Relaxed structures: MgIn2Se4

One point defect at a time was put into MgIn2Se4: Mg vacancy; Se vacancy; Se interstitial. The perfect cell has 28 atoms. Its lattice was held, and the atoms relaxed.

MgIn2Se4 (Fd-3m), relaxed in r2SCAN+rVV10:
{"group": "Fd-3m", "origin": 2, "cell": {"a": 11.287}, "sites": [["In", "16c", 0, 0, 0], ["Mg", "8b", 0.125, 0.125, 0.625], ["Se", "32e", 0.007, 0.007, 0.243]]}

A neutral Mg vacancy in MgIn2Se4 (Fd-3m), 28-atom cell, relaxed in r2SCAN:
{"group": "P-4m2", "cell": {"a": 8.015, "c": 11.335}, "sites": [["In", "4j", 0, 0.2574, 0.1258], ["In", "4k", 0.2502, 0.5, 0.3701], ["Mg", "1d", 0, 0, 0.5], ["Mg", "2g", 0, 0.5, 0.7515], ["Se", "4j", 0, 0.2334, 0.8816], ["Se", "4j", 0, 0.2629, 0.3697], ["Se", "4k", 0.2409, 0.5, 0.1299], ["Se", "4k", 0.2627, 0.5, 0.6161]]}

A neutral Mg vacancy in MgIn2Se4 (Fd-3m), 28-atom cell, relaxed in PBEsol:
{"group": "P-4m2", "cell": {"a": 7.984, "c": 11.291}, "sites": [["In", "4j", 0, 0.2605, 0.1245], ["In", "4k", 0.251, 0.5, 0.3682], ["Mg", "1d", 0, 0, 0.5], ["Mg", "2g", 0, 0.5, 0.7519], ["Se", "4j", 0, 0.2315, 0.8814], ["Se", "4j", 0, 0.264, 0.3685], ["Se", "4k", 0.244, 0.5, 0.1279], ["Se", "4k", 0.2629, 0.5, 0.615]]}

A neutral Mg vacancy in MgIn2Se4 (Fd-3m), 28-atom cell, relaxed in r2SCAN+rVV10:
{"group": "P-4m2", "cell": {"a": 7.981, "c": 11.287}, "sites": [["In", "4j", 0, 0.2592, 0.1248], ["In", "4k", 0.251, 0.5, 0.3687], ["Mg", "1d", 0, 0, 0.5], ["Mg", "2g", 0, 0.5, 0.7517], ["Se", "4j", 0, 0.233, 0.881], ["Se", "4j", 0, 0.2632, 0.3691], ["Se", "4k", 0.2441, 0.5, 0.1276], ["Se", "4k", 0.2621, 0.5, 0.6158]]}

A neutral Se vacancy in MgIn2Se4 (Fd-3m), 28-atom cell, relaxed in r2SCAN:
27
Lattice="-5.6676 0 5.6676 -5.6676 0 -5.6676 0 -11.3352 0" pbc="T T T"
Se -4.458 -1.395 -4.414
Se -6.968 -9.987 -4.318
Se -7.088 -4.085 -4.117
In -7.038 -1.292 -3.692
Se -4.001 -9.879 -1.546
In -4.288 -7.098 -1.47
Se -9.828 -4.179 -1.499
Se -7.016 -6.979 -1.366
Se -4.31 -4.33 -1.331
In -7.078 -4.118 -1.337
Se -7.238 -1.424 -1.136
Mg -5.468 -0.013 0.01
Mg -11.258 -5.622 0.063
In -9.798 -10.039 1.328
Se -4.309 -7.018 1.292
In -7.058 -7.093 1.365
Se -6.956 -4.333 1.379
In -4.132 -4.267 1.426
Se -7.064 -9.862 1.523
Se -9.8 -7.237 1.471
Se -4.043 -1.524 1.501
Mg -8.612 -2.879 2.708
Mg -2.891 -8.532 2.867
In -5.562 -1.714 3.96
Se -7.171 -6.966 4.162
Se -4.377 -10.142 4.283
In -6.959 -9.567 4.303

A neutral Se vacancy in MgIn2Se4 (Fd-3m), 28-atom cell, relaxed in PBEsol:
27
Lattice="-5.6456 0 5.6456 -5.6456 0 -5.6456 0 -11.2913 0" pbc="T T T"
Se -4.446 -1.411 -4.419
Se -6.928 -9.951 -4.305
Se -7.064 -4.052 -4.091
In -7.009 -1.283 -3.661
Se -3.975 -9.844 -1.555
In -4.279 -7.076 -1.476
Se -9.786 -4.145 -1.494
Se -6.997 -6.933 -1.366
Se -4.294 -4.313 -1.326
In -7.044 -4.084 -1.322
Se -7.271 -1.397 -1.106
Mg -5.444 -0.019 0
Mg -11.209 -5.59 0.071
In -9.752 -10.023 1.316
Se -4.296 -6.996 1.276
In -7.032 -7.067 1.354
Se -6.923 -4.316 1.381
In -4.121 -4.258 1.419
Se -7.033 -9.824 1.517
Se -9.759 -7.232 1.455
Se -4.031 -1.523 1.506
Mg -8.531 -2.817 2.743
Mg -2.888 -8.514 2.859
In -5.545 -1.704 3.935
Se -7.15 -6.927 4.138
Se -4.363 -10.166 4.253
In -6.926 -9.523 4.283

A neutral Se vacancy in MgIn2Se4 (Fd-3m), 28-atom cell, relaxed in r2SCAN+rVV10:
27
Lattice="-5.6433 0 5.6433 -5.6433 0 -5.6433 0 -11.2867 0" pbc="T T T"
Se -4.426 -1.407 -4.391
Se -6.938 -9.949 -4.302
Se -7.065 -4.067 -4.104
In -7.006 -1.294 -3.68
Se -3.989 -9.843 -1.544
In -4.27 -7.064 -1.471
Se -9.792 -4.155 -1.494
Se -6.992 -6.944 -1.367
Se -4.286 -4.301 -1.335
In -7.048 -4.092 -1.33
Se -7.232 -1.407 -1.127
Mg -5.45 -0.014 0.005
Mg -11.208 -5.593 0.069
In -9.755 -10.012 1.318
Se -4.289 -6.996 1.284
In -7.029 -7.06 1.358
Se -6.934 -4.31 1.378
In -4.13 -4.252 1.412
Se -7.033 -9.822 1.511
Se -9.762 -7.216 1.454
Se -4.037 -1.516 1.498
Mg -8.507 -2.804 2.76
Mg -2.881 -8.506 2.854
In -5.536 -1.702 3.947
Se -7.138 -6.935 4.145
Se -4.359 -10.128 4.254
In -6.933 -9.534 4.281

A neutral Se interstitial in MgIn2Se4 (Fd-3m), 28-atom cell, relaxed in r2SCAN:
29
Lattice="-5.6676 0 5.6676 -5.6676 0 -5.6676 0 -11.3352 0" pbc="T T T"
Se -4.554 -2.105 -4.506
In -4.495 -9.708 -4.186
Se -4.174 -7.104 -4.132
Mg -2.808 -2.866 -2.78
Se -7.259 -1.572 -1.602
Se -4.206 -9.815 -1.468
Se -1.539 -7.148 -1.455
In -7.172 -4.329 -1.501
In -1.439 -9.895 -1.387
Se -4.403 -4.364 -1.372
In -4.28 -7.099 -1.328
Se -7.043 -7.049 -1.312
Se -1.422 -1.333 -1.254
Se -10.037 -10.054 -1.228
Mg -5.818 -0.042 -0.071
Se -7.054 -4.318 1.282
In -4.313 -4.277 1.333
Se -1.441 -10.041 1.385
Se -4.335 -6.997 1.375
Se -1.588 -4.258 1.432
Se -4.307 -1.521 1.438
In -1.565 -1.486 1.401
Se -8.447 -0.356 1.441
In -7.089 -7.005 1.459
Se -6.678 -9.665 1.625
Mg -2.936 -8.533 2.91
Se -4.241 -4.264 4.031
In -4.366 -1.494 4.16
Mg -5.681 -5.66 5.643

A neutral Se interstitial in MgIn2Se4 (Fd-3m), 28-atom cell, relaxed in PBEsol:
29
Lattice="-5.6456 0 5.6456 -5.6456 0 -5.6456 0 -11.2913 0" pbc="T T T"
Se -4.517 -2.077 -4.499
In -4.477 -9.687 -4.152
Se -4.158 -7.087 -4.101
Mg -2.793 -2.858 -2.77
Se -7.247 -1.58 -1.603
Se -4.184 -9.787 -1.462
In -7.164 -4.321 -1.508
In -1.431 -9.841 -1.35
Se -1.544 -7.116 -1.45
Se -4.406 -4.355 -1.384
In -4.273 -7.076 -1.317
Se -7.022 -7.027 -1.302
Se -1.426 -1.309 -1.253
Se -9.999 -10.025 -1.193
Mg -5.811 -0.061 -0.088
Se -7.035 -4.301 1.259
In -4.309 -4.245 1.307
Se -1.44 -10.011 1.394
Se -4.334 -6.964 1.373
Se -1.59 -4.242 1.416
Se -4.286 -1.512 1.427
In -1.546 -1.49 1.39
Se -8.33 -0.319 1.426
In -7.078 -6.978 1.451
Se -6.58 -9.627 1.652
Mg -2.944 -8.506 2.904
Se -4.238 -4.239 3.999
In -4.359 -1.484 4.138
Mg -5.648 -5.636 5.624

A neutral Se interstitial in MgIn2Se4 (Fd-3m), 28-atom cell, relaxed in r2SCAN+rVV10:
29
Lattice="-5.6433 0 5.6433 -5.6433 0 -5.6433 0 -11.2867 0" pbc="T T T"
Se -4.538 -2.113 -4.484
In -4.462 -9.673 -4.164
Se -4.156 -7.07 -4.112
Mg -2.792 -2.852 -2.76
Se -7.229 -1.568 -1.595
Se -4.186 -9.78 -1.458
In -7.147 -4.315 -1.503
In -1.429 -9.85 -1.377
Se -1.53 -7.114 -1.443
Se -4.387 -4.344 -1.375
In -4.264 -7.071 -1.321
Se -7.015 -7.024 -1.307
Se -9.984 -10.013 -1.218
Se -1.417 -1.324 -1.245
Mg -5.803 -0.041 -0.078
Se -7.031 -4.291 1.272
In -4.3 -4.249 1.318
Se -1.432 -9.994 1.383
Se -4.314 -6.964 1.372
Se -1.584 -4.24 1.417
Se -4.295 -1.504 1.427
In -1.56 -1.472 1.398
Se -8.4 -0.374 1.435
In -7.06 -6.968 1.457
Se -6.644 -9.619 1.618
Mg -2.925 -8.497 2.896
Se -4.23 -4.248 4.008
In -4.348 -1.488 4.142
Mg -5.652 -5.634 5.622
